Relaxed structures: Fe4PtNi3

In Fe4PtNi3, every Fe atom was replaced by Mo or Ru. Each began in the structure of Fe4PtNi3, and the atoms and the lattice relaxed within its symmetry.

Fe4PtNi3 (P4/mmm), spin-polarized, relaxed in PBE (SIESTA):
{"group": "P4/mmm", "cell": {"a": 3.64, "c": 7.277}, "sites": [["Fe", "4i", 0, 0.5, 0.2605], ["Ni", "1b", 0, 0, 0.5], ["Ni", "1c", 0.5, 0.5, 0], ["Ni", "1d", 0.5, 0.5, 0.5], ["Pt", "1a", 0, 0, 0]]}

Mo4PtNi3 (P4/mmm), relaxed in PBE (SIESTA):
{"group": "P4/mmm", "cell": {"a": 3.752, "c": 7.822}, "sites": [["Mo", "4i", 0, 0.5, 0.262], ["Ni", "1b", 0, 0, 0.5], ["Ni", "1c", 0.5, 0.5, 0], ["Ni", "1d", 0.5, 0.5, 0.5], ["Pt", "1a", 0, 0, 0]]}

Ru4PtNi3 (P4/mmm), relaxed in PBE (SIESTA):
{"group": "P4/mmm", "cell": {"a": 3.716, "c": 7.539}, "sites": [["Ni", "1b", 0, 0, 0.5], ["Ni", "1c", 0.5, 0.5, 0], ["Ni", "1d", 0.5, 0.5, 0.5], ["Pt", "1a", 0, 0, 0], ["Ru", "4i", 0, 0.5, 0.261]]}

Ru4PtNi3 (P4/mmm), held on the lattice of Fe4PtNi3, relaxed in PBEsol (VASP):
{"group": "P4/mmm", "cell": {"a": 3.568, "c": 7.197}, "sites": [["Ni", "1b", 0, 0, 0.5], ["Ni", "1c", 0.5, 0.5, 0], ["Ni", "1d", 0.5, 0.5, 0.5], ["Pt", "1a", 0, 0, 0], ["Ru", "4i", 0, 0.5, 0.2617]]}

Ru4PtNi3 (P4/mmm), held on the lattice of Fe4PtNi3, relaxed in PBE (SIESTA):
{"group": "P4/mmm", "cell": {"a": 3.64, "c": 7.275}, "sites": [["Ni", "1b", 0, 0, 0.5], ["Ni", "1c", 0.5, 0.5, 0], ["Ni", "1d", 0.5, 0.5, 0.5], ["Pt", "1a", 0, 0, 0], ["Ru", "4i", 0, 0.5, 0.2622]]}
